Relaxed structures: Fe2Ni3

Films of Fe2Ni3 with (100) faces were cut to different thicknesses. Each has the bulk's composition, and bare surfaces. Indices refer to the conventional cell of the ordered crystal (C2/m). On the cubic axes of the simpler crystal in which Fe and Ni aren't told apart, (100) is of the type {211}. The in-plane lattice was held at the bulk's, and all atoms relaxed.

The (100) surface of Fe2Ni3 (C2/m), 3.6 Å film, spin-polarized, relaxed in PBEsol (VASP):
5
Lattice="6.0697 0 0 0 2.4723 0 0 0 15.806" pbc="T T F"
Ni 3.759 0 6.788
Fe 5.843 1.236 7.019
Ni 2.011 1.236 7.903
Fe 4.25 1.236 8.787
Ni 0.264 0 9.018

The (100) surface of Fe2Ni3 (C2/m), 7.1 Å film, spin-polarized, relaxed in PBEsol (VASP):
10
Lattice="6.0697 0 0 0 2.4723 0 0 0 19.3778" pbc="T T F"
Fe 5.975 1.236 6.607
Ni 3.972 0 7.256
Ni 1.985 1.236 7.834
Ni 0.009 0 8.625
Fe 4.059 1.236 9.349
Fe 1.976 0 10.029
Ni 6.025 1.236 10.753
Ni 4.049 0 11.543
Ni 2.062 1.236 12.121
Fe 0.06 0 12.771

The (100) surface of Fe2Ni3 (C2/m), 10.7 Å film, spin-polarized, relaxed in PBEsol (VASP):
15
Lattice="6.0697 0 0 0 2.4723 0 0 0 22.9497" pbc="T T F"
Fe 5.976 1.236 6.628
Ni 3.969 0 7.235
Ni 1.982 1.236 7.837
Ni 0.002 0 8.654
Fe 4.056 1.236 9.312
Fe 1.967 0 10.033
Ni 6.022 1.236 10.799
Ni 4.023 0 11.475
Ni 2.024 1.236 12.151
Fe 0.009 0 12.917
Fe 3.99 1.236 13.638
Ni 1.975 0 14.296
Ni 6.064 1.236 15.112
Ni 4.077 0 15.714
Fe 2.069 1.236 16.322
